Crystal record: MgCd3Zn2Se6 (Cm)

The starting structure is that of CdZnSe2 (P3m1), with 1/3 of the Zn replaced by Mg in one ordered arrangement.

Method
The geometry is from r2SCAN (VASP, 450 eV cutoff) under symmetry constraints. Single-point runs followed with the hybrid HSE06 (VASP). Values from PBEsol (VASP) follow a separate relaxation.

Computing times, on virtual CPUs of a shared Intel Xeon server
Method | k-points | One run
r2SCAN (VASP) | 6×6×3 | 4 min on 12 CPUs
PBEsol (VASP) | 6×6×3 | 2.6 min on 2 CPUs
HSE06 (VASP) | 3×3×2 | 3.1 min on 16 CPUs
sX-LDA (VASP) | 3×3×2 | 5.8 min on 16 CPUs
One run is the wall time to compute the 12-atom cell from scratch, at fixed geometry with those k-points, plus any analysis of its bands, orbitals and charges, which differs between methods.

Properties
Property | r2SCAN | HSE06 | PBEsol
Band gap (eV) | 1.47 | 1.96 | 0.88
Formation energy (eV/atom) | −0.881 | n/a | −0.684
Volume per atom (Å³) | 26.33 | n/a | 25.88
Harmonic-mean electron mass (m_e) | 0.129 | n/a | 0.090
Harmonic-mean hole mass (m_e) | 0.36 | n/a | 0.25

In r2SCAN the gap is direct; the valence edge is mainly Se p; the conduction edge is mainly Se s, Zn s and Cd s. AK13 in the program VASP disagrees on the harmonic-mean hole mass, giving 0.57 m_e.

Stability
At 0 K, the machine-learned potential PET-OMat-S finds no imaginary vibration in a supercell of 24 atoms.

Structure
The crystal is monoclinic (Cm). Its primitive cell in POSCAR format:
MgCd3Zn2Se6
1.0
1.0899 -4.051 0
6.9925 4.0534 -0.0085
-2.62 -0.7049 9.6534
Mg Zn Se Cd
1 2 6 3
Direct
0.0022 0.0045 0.9986
0.6672 0.3344 0.3354
0.3306 0.6613 0.6619
0.5987 0.1974 0.08
0.2139 0.4278 0.7848
0.2566 0.5133 0.4085
0.8805 0.761 0.1243
0.9213 0.8427 0.7323
0.5476 0.0952 0.4519
0.7236 0.4472 0.9463
0.3857 0.7714 0.2833
0.0533 0.1066 0.6114